Crystal record: Y3IrAu2In3 (P-62m)

The starting structure is a calculated one from the Open Quantum Materials Database.

How was it computed?
r2SCAN: meta-GGA DFT (VASP), gave the structure
PBEsol: plane-wave DFT (VASP), relaxed for itself
SevenNet-0: machine-learned potential, relaxed for itself

Computing times, on virtual CPUs of a shared Intel Xeon server
Method | k-points | One run
r2SCAN (VASP) | 5×5×9 | not given
r2SCAN (GPAW) | 5×5×9 | 7.9 min on 8 CPUs
PBEsol (VASP) | 5×5×9 | not given
v2-sregTM (VASP) | 5×5×9 | not given
SevenNet-0 | n/a | under 1 s on 1 CPU
One run is the wall time to compute the 9-atom cell from scratch, at fixed geometry with those k-points, plus any analysis of its bands, orbitals and charges, which differs between methods.

The density of states is a broadened average over interpolated bands, and can be 20% or more from the value at the Fermi level itself.

Where are the atoms?
The crystal is hexagonal (P-62m). Its primitive cell in POSCAR format:
Y3IrAu2In3
1.0
7.6712 0 0
-3.8356 6.6434 0
0 0 3.9458
Y In Ir Au
3 3 1 2
Direct
0.396 0 0
0.604 0.604 0
0 0.396 0
0.7454 0 0.5
0.2546 0.2546 0.5
0 0.7454 0.5
0 0 0
0.3333 0.6667 0.5
0.6667 0.3333 0.5

What is known of its stability?
At 0 K, PBEsol finds no imaginary vibration at the zone centre.

What does the calculation predict?
Property | r2SCAN | PBEsol | SevenNet-0
Formation energy (eV/atom) | −0.878 | −0.786 | −0.744
Volume per atom (Å³) | 22.34 | 21.70 | 22.98
Bulk modulus (GPa) | n/a | 103 | 85
Density of states at E_F (states/eV per atom) | 0.64 | 0.67 | n/a
Shear modulus (GPa) | n/a | 41 | 8
Debye temperature from elasticity (K) | n/a | 240 | 106
Highest phonon at Γ (cm⁻¹) | n/a | 174 | 138

It has no band gap in r2SCAN.